Computed properties of ZrCu2Ag3 (Imm2)

This crystal was built from ScCu5 (F-43m) by replacing 60% of the Cu by Ag in an ordered pattern, then replacing Sc by Zr.

Method
Structure relaxed by r2SCAN in the program VASP. Relaxed separately: PBEsol (VASP) and the machine-learned potential MACE-MPA-0.

Computing times, on virtual CPUs of a shared Intel Xeon server
Method | k-points | One run
r2SCAN (VASP) | 9×9×9 | not given
r2SCAN (GPAW) | 9×9×9 | 3.9 min on 8 CPUs
PBEsol (VASP) | 9×9×9 | not given
MS-PBEl (VASP) | 9×9×9 | not given
MACE-MPA-0 | n/a | under 1 s on 1 CPU
One run is the wall time to compute the 6-atom cell from scratch, at fixed geometry with those k-points, plus any analysis of its bands, orbitals and charges, which differs between methods.

The density of states is a broadened average over interpolated bands, and can be 20% or more from the value at the Fermi level itself.

Structure
The crystal is orthorhombic (Imm2). Its primitive cell in POSCAR format:
ZrCu2Ag3
1.0
-0.0991 3.6723 3.5965
3.6723 -0.0991 3.5965
3.5732 3.5732 0
Zr Ag Cu
1 3 2
Direct
0.0068 0.0068 0.9932
0.7442 0.7442 0.7558
0.3751 0.873 0.3759
0.873 0.3751 0.3759
0.3754 0.3754 0.8753
0.3754 0.3754 0.3739

Properties
Method | Formation energy (eV/atom) | Volume per atom (Å³) | Bulk modulus (GPa) | Density of states within 0.4 eV of E_F (states/eV per atom)
r2SCAN | 0.014 | 16.16 | n/a | 0.47
PBEsol | −0.025 | 15.74 | n/a | 0.49
MACE-MPA-0 | −0.007 | 16.56 | 115 | n/a

It has no band gap in r2SCAN.

Stability
At 0 K, MACE-MPA-0 finds no imaginary vibration in a supercell of 48 atoms.